Relaxed structures: CaH2GeO4

Hydrostatic pressure was applied to CaH2GeO4. The atoms and the lattice relaxed at each pressure.

CaH2GeO4 (I-42d), unstable to distortion according to a learned potential, relaxed in PBEsol (GPAW) (doubtful: two programs disagree under PBEsol):
{"group": "I-42d", "cell": {"a": 7.094, "c": 6.499}, "sites": [["Ca", "4b", 0, 0, 0.5], ["Ge", "4a", 0, 0, 0], ["H", "8d", 0.188, 0.75, 0.125], ["O", "16e", 0.0822, 0.183, 0.8356]]}

CaH2GeO4 (I-42d), unstable to distortion according to a learned potential, relaxed in LDA (VASP):
{"group": "I-42d", "cell": {"a": 7.012, "c": 6.416}, "sites": [["Ca", "4b", 0, 0, 0.5], ["Ge", "4a", 0, 0, 0], ["H", "8d", 0.1928, 0.75, 0.125], ["O", "16e", 0.0812, 0.1855, 0.8339]]}

CaH2GeO4 (I-42d), at 3 GPa, relaxed in r2SCAN (VASP) (doubtful: two programs disagree under PBEsol):
{"group": "I-42d", "cell": {"a": 7.032, "c": 6.426}, "sites": [["Ca", "4b", 0, 0, 0.5], ["Ge", "4a", 0, 0, 0], ["H", "8d", 0.1896, 0.75, 0.125], ["O", "16e", 0.0818, 0.1831, 0.8373]]}

CaH2GeO4 (I-42d), at 3 GPa, relaxed in PBEsol (GPAW) (doubtful: two programs disagree under PBEsol):
{"group": "I-42d", "cell": {"a": 7.034, "c": 6.417}, "sites": [["Ca", "4b", 0, 0, 0.5], ["Ge", "4a", 0, 0, 0], ["H", "8d", 0.1903, 0.75, 0.125], ["O", "16e", 0.0816, 0.1846, 0.8343]]}

CaH2GeO4 (I-42d), at 3 GPa, relaxed in LDA (VASP):
{"group": "I-42d", "cell": {"a": 6.961, "c": 6.341}, "sites": [["Ca", "4b", 0, 0, 0.5], ["Ge", "4a", 0, 0, 0], ["H", "8d", 0.1947, 0.75, 0.125], ["O", "16e", 0.0807, 0.1868, 0.8327]]}

CaH2GeO4 (I-42d), at 6 GPa, relaxed in PBEsol (GPAW) (doubtful: two programs disagree under PBEsol):
{"group": "I-42d", "cell": {"a": 6.982, "c": 6.345}, "sites": [["Ca", "4b", 0, 0, 0.5], ["Ge", "4a", 0, 0, 0], ["H", "8d", 0.1922, 0.75, 0.125], ["O", "16e", 0.0811, 0.1859, 0.8332]]}

CaH2GeO4 (I-42d), at 6 GPa, relaxed in LDA (VASP):
{"group": "I-42d", "cell": {"a": 6.916, "c": 6.275}, "sites": [["Ca", "4b", 0, 0, 0.5], ["Ge", "4a", 0, 0, 0], ["H", "8d", 0.1965, 0.75, 0.125], ["O", "16e", 0.0804, 0.1879, 0.8316]]}

CaH2GeO4 (I-42d), at 9 GPa, relaxed in r2SCAN (VASP) (doubtful: two programs disagree under PBEsol):
{"group": "I-42d", "cell": {"a": 6.939, "c": 6.293}, "sites": [["Ca", "4b", 0, 0, 0.5], ["Ge", "4a", 0, 0, 0], ["H", "8d", 0.1931, 0.75, 0.125], ["O", "16e", 0.0809, 0.1854, 0.8355]]}

CaH2GeO4 (I-42d), at 9 GPa, relaxed in PBEsol (GPAW) (doubtful: two programs disagree under PBEsol):
{"group": "I-42d", "cell": {"a": 6.937, "c": 6.281}, "sites": [["Ca", "4b", 0, 0, 0.5], ["Ge", "4a", 0, 0, 0], ["H", "8d", 0.1939, 0.75, 0.125], ["O", "16e", 0.0808, 0.187, 0.8323]]}

CaH2GeO4 (I-42d), at 9 GPa, relaxed in LDA (VASP):
{"group": "I-42d", "cell": {"a": 6.875, "c": 6.216}, "sites": [["Ca", "4b", 0, 0, 0.5], ["Ge", "4a", 0, 0, 0], ["H", "8d", 0.198, 0.75, 0.125], ["O", "16e", 0.08, 0.1888, 0.8308]]}
